Relaxed structures: HfMoSi

Biaxial strain was applied to HfMoSi in the (001) plane. Positive strain is tensile. Indices refer to the conventional cell of the ordered crystal (Pnma). The atoms and the rest of the lattice relaxed, so that the only stress is the imposed one.

HfMoSi (Pnma), +1.5% biaxial strain in the (001) plane, relaxed in PBEsol (VASP):
{"group": "Pnma", "cell": {"a": 7.005, "b": 3.507, "c": 8.059}, "sites": [["Hf", "4c", 0.0443, 0.25, 0.3327], ["Mo", "4c", 0.1323, 0.25, 0.938], ["Si", "4c", 0.2444, 0.75, 0.1376]]}

HfMoSi (Pnma), +3% biaxial strain in the (001) plane, relaxed in PBEsol (VASP):
{"group": "Pnma", "cell": {"a": 7.109, "b": 3.559, "c": 7.986}, "sites": [["Hf", "4c", 0.0442, 0.25, 0.3325], ["Mo", "4c", 0.1313, 0.25, 0.939], ["Si", "4c", 0.2446, 0.75, 0.138]]}

HfMoSi (Pnma), +4.5% biaxial strain in the (001) plane, relaxed in PBEsol (VASP):
{"group": "Pnma", "cell": {"a": 7.212, "b": 3.61, "c": 7.913}, "sites": [["Hf", "4c", 0.0443, 0.25, 0.3324], ["Mo", "4c", 0.13, 0.25, 0.9402], ["Si", "4c", 0.2448, 0.75, 0.1385]]}

HfMoSi (Pnma), +4.5% biaxial strain in the (001) plane, other dimensions held, relaxed in PBEsol (VASP):
{"group": "Pnma", "cell": {"a": 7.212, "b": 3.61, "c": 8.135}, "sites": [["Hf", "4c", 0.0452, 0.25, 0.3319], ["Mo", "4c", 0.131, 0.25, 0.9394], ["Si", "4c", 0.2442, 0.75, 0.1379]]}
